Relaxed structures: GeSi3

The amount of As in GeSi3 was varied, by putting it in place of one Ge atom in cells of 72, 36 and 16 atoms. In each cell the atoms and the lattice relaxed.

As substituting for Ge in GeSi3 (P3m1), 5.56% As, relaxed in PBE:
{"group": "R3m", "cell": {"a": 11.696, "c": 38.556}, "sites": [["As", "3a", 0, 0, 0.9065], ["Ge", "3a", 0, 0, 0.0727], ["Ge", "3a", 0, 0, 0.2395], ["Ge", "3a", 0, 0, 0.4061], ["Ge", "3a", 0, 0, 0.5727], ["Ge", "3a", 0, 0, 0.7396], ["Ge", "18c", 0, 0.3335, 0.4062], ["Ge", "18c", 0.0001, 0.332, 0.2393], ["Si", "3a", 0, 0, 0.0095], ["Si", "3a", 0, 0, 0.1763], ["Si", "3a", 0, 0, 0.343], ["Si", "3a", 0, 0, 0.5096], ["Si", "3a", 0, 0, 0.6764], ["Si", "3a", 0, 0, 0.8423], ["Si", "9b", 0.2201, 0.4402, 0.5947], ["Si", "9b", 0.2215, 0.1108, 0.5947], ["Si", "9b", 0.2216, 0.4431, 0.49], ["Si", "9b", 0.2216, 0.1108, 0.2615], ["Si", "9b", 0.2219, 0.111, 0.7614], ["Si", "9b", 0.222, 0.111, 0.1561], ["Si", "9b", 0.222, 0.111, 0.4895], ["Si", "9b", 0.222, 0.111, 0.6563], ["Si", "9b", 0.2221, 0.1111, 0.3231], ["Si", "9b", 0.2221, 0.1111, 0.0945], ["Si", "9b", 0.2222, 0.4444, 0.0945], ["Si", "9b", 0.2222, 0.4444, 0.6564], ["Si", "18c", 0.0001, 0.3336, 0.0096], ["Si", "18c", 0.0004, 0.3341, 0.8429]]}

As substituting for Ge in GeSi3 (P3m1), 11.1% As, relaxed in PBE:
{"group": "R3m", "cell": {"a": 11.7, "c": 19.263}, "sites": [["As", "3a", 0, 0, 0.8129], ["Ge", "3a", 0, 0, 0.1454], ["Ge", "3a", 0, 0, 0.4791], ["Ge", "18c", 0.0001, 0.3321, 0.1453], ["Si", "3a", 0, 0, 0.0189], ["Si", "3a", 0, 0, 0.3527], ["Si", "3a", 0, 0, 0.6846], ["Si", "9b", 0.2203, 0.4406, 0.5227], ["Si", "9b", 0.2215, 0.1108, 0.5232], ["Si", "9b", 0.2216, 0.1108, 0.1893], ["Si", "9b", 0.2216, 0.4433, 0.3133], ["Si", "9b", 0.2218, 0.1109, 0.3125], ["Si", "9b", 0.2221, 0.111, 0.9792], ["Si", "18c", 0.0002, 0.3341, 0.6856]]}

As substituting for Ge in GeSi3 (P3m1), 25% As, relaxed in PBE:
16
Lattice="-1.9546 -3.3926 -6.3958 1.9608 3.3891 -6.3958 7.8089 0.0127 -0.0038" pbc="T T T"
Si 2.002 1.165 -10.04
Si 5.821 1.16 -10.023
As 0.011 -0.007 -9.215
Ge 3.908 -0.018 -9.18
Si 3.906 -0.004 -6.753
Si 0.005 -0.003 -6.743
Si 0.002 -2.262 -6.013
Si 3.902 -2.253 -5.993
Si 1.96 1.13 -6.013
Si 5.853 1.142 -6.029
Si 5.86 1.138 -3.655
Si 1.947 1.076 -3.644
Ge 3.925 0.017 -2.784
Ge 7.792 0.023 -2.777
Si 3.911 0.012 -0.357
Si 7.808 0.013 -0.349
